Relaxed structures: Ge3Si

In Ge3Si, one Si atom in 8 was replaced by Mn or In. All runs used one cell of 32 atoms, in which the atoms and the lattice relaxed.

Ge3Si (P-1), relaxed in r2SCAN (VASP):
{"group": "P-1", "cell": {"a": 3.966, "b": 6.864, "c": 6.868, "alpha": 80.38, "beta": 89.97, "gamma": 73.23}, "sites": [["Ge", "2i", 0.095, 0.8109, 0.5312], ["Ge", "2i", 0.154, 0.692, 0.212], ["Ge", "2i", 0.3439, 0.3121, 0.2754], ["Si", "2i", 0.4088, 0.1819, 0.9696]]}

Ge3Si (P-1), relaxed in PBEsol (GPAW):
{"group": "P-1", "cell": {"a": 3.975, "b": 6.875, "c": 6.882, "alpha": 80.36, "beta": 89.96, "gamma": 73.23}, "sites": [["Ge", "2i", 0.0952, 0.8108, 0.5311], ["Ge", "2i", 0.1539, 0.6921, 0.2119], ["Ge", "2i", 0.3438, 0.3121, 0.2754], ["Si", "2i", 0.4089, 0.1816, 0.9697]]}

Ge3Si (P-1), relaxed in AM05 (VASP):
{"group": "P-1", "cell": {"a": 3.984, "b": 6.891, "c": 6.898, "alpha": 80.37, "beta": 89.96, "gamma": 73.24}, "sites": [["Ge", "2i", 0.0952, 0.8108, 0.5312], ["Ge", "2i", 0.1537, 0.6924, 0.2114], ["Ge", "2i", 0.3438, 0.3121, 0.2749], ["Si", "2i", 0.4091, 0.1812, 0.9698]]}

Mn substituting for Si in Ge3Si (P-1), 1 in 8, spin-polarized, relaxed in r2SCAN (VASP):
32
Lattice="5.3602 -1.9811 6.7466 6.5956 6.0136 -0.0146 -7.7795 1.9711 6.7733" pbc="T T T"
Ge 4.226 4.025 1.852
Ge 4.753 2.021 3.156
Ge 4.794 6.017 3.178
Ge 0.619 0.007 3.597
Ge 0.62 3.994 3.582
Ge 1.212 2.004 4.904
Ge 7.756 4 4.868
Ge 1.192 5.994 4.889
Ge 3.645 2.077 5.339
Ge -2.955 3.951 5.326
Ge 10.166 3.957 5.333
Ge 3.612 6.024 5.329
Mn 4.196 -0.001 6.506
Si 4.223 4.049 6.543
Si -2.358 5.938 6.538
Si -2.365 1.984 6.571
Si 6.576 0.058 6.934
Si 6.541 4.029 6.949
Si -0.038 1.997 6.964
Si -0.039 5.992 6.955
Ge 0.544 0.004 8.202
Ge -6.032 1.988 8.186
Ge 7.163 2.037 8.173
Ge 0.572 3.999 8.181
Ge 2.96 -0.008 8.622
Ge -3.603 1.979 8.641
Ge 2.995 3.997 8.609
Ge 3.566 1.99 9.905
Ge 3.542 5.987 9.939
Ge -0.612 3.982 10.329
Ge -0.638 -0.007 10.355
Ge -0.013 1.994 11.63

Mn substituting for Si in Ge3Si (P-1), 1 in 8, spin-polarized, relaxed in PBEsol (GPAW):
32
Lattice="5.3539 -1.987 6.7485 6.5861 6.0155 -0.0178 -7.7769 1.9777 6.7805" pbc="T T T"
Ge 4.207 4.019 1.851
Ge 4.748 2.021 3.168
Ge 4.78 6.022 3.166
Ge 0.616 0.003 3.598
Ge 0.619 3.995 3.586
Ge 1.214 2 4.906
Ge 7.759 4.005 4.874
Ge 1.18 6.002 4.891
Ge -2.964 3.955 5.328
Ge 3.6 6.033 5.323
Ge 3.654 2.047 5.371
Ge 10.181 3.985 5.363
Mn 4.174 0.001 6.495
Si 4.218 4.056 6.546
Si -2.359 5.94 6.549
Si -2.364 1.989 6.58
Si 6.489 0.044 6.921
Si -0.039 1.995 6.967
Si 6.533 4.028 6.95
Si -0.044 5.996 6.965
Ge 0.555 0.002 8.203
Ge -6.041 2 8.19
Ge 7.133 2.022 8.165
Ge 0.572 3.999 8.186
Ge 2.991 -0.01 8.575
Ge -3.608 1.99 8.649
Ge 2.994 4 8.619
Ge 3.557 1.982 9.907
Ge 3.532 5.998 9.947
Ge -0.608 3.988 10.339
Ge -0.635 -0.003 10.357
Ge -0.033 1.995 11.645

In substituting for Si in Ge3Si (P-1), 1 in 8, relaxed in r2SCAN (VASP):
32
Lattice="5.4298 -2.0008 6.8093 6.6178 5.9965 0.0131 -7.8012 1.9919 6.7734" pbc="T T T"
Ge 4.265 4.046 1.878
Ge 4.784 2.018 3.154
Ge 4.829 6.008 3.24
Ge 0.639 0.007 3.619
Ge 0.597 4.007 3.583
Ge 1.19 2.034 4.902
Ge 7.794 3.964 4.913
Ge 1.222 5.981 4.922
Ge 3.598 2.114 5.286
Ge 10.2 3.881 5.315
Ge -2.948 3.981 5.363
Ge 3.65 5.999 5.396
In 4.283 0.001 6.578
Si -2.348 1.993 6.588
Si 4.261 4.008 6.578
Si -2.352 5.978 6.555
Si -0.019 1.991 7.002
Si 6.592 3.987 7.016
Si -0.024 5.998 6.993
Si 6.762 0.001 7.065
Ge -5.967 1.976 8.227
Ge 0.583 3.996 8.227
Ge 0.568 -0.01 8.259
Ge 7.279 2.018 8.259
Ge 3.019 3.977 8.641
Ge -3.558 1.96 8.679
Ge 2.955 -0.007 8.8
Ge 3.607 2.012 9.99
Ge 3.619 5.944 9.975
Ge -0.593 -0.019 10.435
Ge -0.609 3.969 10.392
Ge 0.064 1.989 11.706

In substituting for Si in Ge3Si (P-1), 1 in 8, relaxed in PBEsol (GPAW):
32
Lattice="5.4374 -2.0052 6.8196 6.626 6.0065 0.013 -7.8103 1.9944 6.7816" pbc="T T T"
Ge 4.274 4.054 1.882
Ge 4.788 2.02 3.157
Ge 4.837 6.02 3.246
Ge 0.642 0.007 3.624
Ge 0.598 4.014 3.586
Ge 1.19 2.038 4.909
Ge 7.802 3.971 4.92
Ge 1.225 5.99 4.927
Ge 3.604 2.108 5.298
Ge 10.213 3.896 5.328
Ge -2.952 3.988 5.37
Ge 3.656 6.008 5.405
In 4.29 0.001 6.587
Si -2.349 1.996 6.597
Si 4.27 4.012 6.587
Si -2.352 5.989 6.562
Si -0.02 1.993 7.012
Si 6.6 3.992 7.027
Si -0.025 6.006 7.001
Si 6.764 0 7.074
Ge -5.974 1.977 8.236
Ge 0.584 4.003 8.238
Ge 0.569 -0.011 8.27
Ge 7.292 2.02 8.27
Ge -3.561 1.959 8.691
Ge 3.024 3.981 8.652
Ge 2.965 -0.009 8.802
Ge 3.61 2.013 10.004
Ge 3.624 5.951 9.99
Ge -0.592 -0.021 10.45
Ge -0.611 3.973 10.405
Ge 0.065 1.992 11.721

In substituting for Si in Ge3Si (P-1), 1 in 8, relaxed in AM05 (VASP):
32
Lattice="5.451 -2.0096 6.8372 6.6427 6.0209 0.0134 -7.8293 1.9987 6.7987" pbc="T T T"
Ge 4.284 4.064 1.883
Ge 4.8 2.026 3.166
Ge 4.847 6.033 3.254
Ge 0.644 0.007 3.634
Ge 0.601 4.024 3.596
Ge 1.193 2.043 4.924
Ge 7.822 3.98 4.936
Ge 1.227 6.005 4.943
Ge 3.615 2.116 5.314
Ge 10.241 3.902 5.345
Ge -2.957 3.997 5.387
Ge 3.666 6.023 5.421
In 4.305 0.001 6.605
Si -2.352 2 6.615
Si 4.283 4.023 6.604
Si -2.355 6.002 6.58
Si -0.022 1.998 7.029
Si 6.613 4.002 7.044
Si -0.027 6.02 7.019
Si 6.782 0 7.093
Ge 0.568 -0.011 8.288
Ge -5.989 1.982 8.254
Ge 7.307 2.025 8.288
Ge 0.585 4.011 8.255
Ge -3.569 1.965 8.71
Ge 3.033 3.99 8.671
Ge 2.971 -0.009 8.824
Ge 3.62 2.018 10.03
Ge 3.633 5.966 10.015
Ge -0.61 3.983 10.432
Ge -0.593 -0.02 10.477
Ge 0.066 1.997 11.754
